Trigonal Pt2Ni3Pb4 from first principles

Pt2Ni3Pb4 was modelled from Pt2Ni3Sn4 (P3m1) by replacing Sn by Pb.

The geometry is from r2SCAN (our DFT code, 500 eV cutoff) under symmetry constraints. Values from the hybrid HSE06 (our DFT code), PBEsol (our DFT code) and the machine-learned potential MACE-MPA-0 follow a separate relaxation.

Computing times, on virtual CPUs of a shared AMD EPYC server
Method | k-points | One run
r2SCAN (our DFT code) | 10×10×3 | 1.8 min on 1 CPU
PBEsol (our DFT code) | 10×10×3 | 74 s on 1 CPU
r2SCAN+rVV10 (our DFT code) | 10×10×3 | 69 s on 1 CPU
r2SCAN-L (VASP) | 10×10×3 | not given
HSE06 (our DFT code) | 10×10×3 | 96 s on 8 CPUs
MACE-MPA-0 | n/a | under 1 s on 1 CPU
One run is the wall time to compute the 9-atom cell from scratch, at fixed geometry with those k-points, plus any analysis of its bands, orbitals and charges, which differs between methods.

The properties listed below are for a state with no moment on Ni. HSE06 tends to make a metal's bands too wide and its moments too large, so a GGA is often nearer to measurement. The density of states is a broadened average over interpolated bands, and can be 20% or more from the value at the Fermi level itself.

The crystal is trigonal (P3m1). Its primitive cell in POSCAR format:
Pt2Ni3Pb4
1.0
4.3267 0 0
-2.1634 3.747 0
0 0 10.5542
Ni Pb Pt
3 4 2
Direct
0 0 0.9983
0 0 0.5019
0.3333 0.6667 0.6247
0.3333 0.6667 0.3689
0.3333 0.6667 0.8863
0.6667 0.3333 0.1154
0.6667 0.3333 0.6079
0 0 0.2475
0 0 0.7509

At 0 K, PBEsol finds no imaginary vibration at the zone centre.

Formation energy (eV/atom): r2SCAN gives −0.051, HSE06 gives −0.117, PBEsol gives −0.028, MACE-MPA-0 gives −0.038
Volume per atom (Å³): r2SCAN gives 19.01, HSE06 gives 18.82, PBEsol gives 18.67, MACE-MPA-0 gives 19.68
Bulk modulus (GPa): r2SCAN gives 113, PBEsol gives 118, MACE-MPA-0 gives 94
Density of states at E_F (states/eV per atom): r2SCAN gives 0.50, HSE06 gives 0.37, PBEsol gives 0.53
Shear modulus (GPa): r2SCAN gives 40, PBEsol gives 41, MACE-MPA-0 gives 33
Debye temperature from elasticity (K): r2SCAN gives 214, PBEsol gives 217, MACE-MPA-0 gives 197

It has no band gap in r2SCAN. It has none in HSE06 either.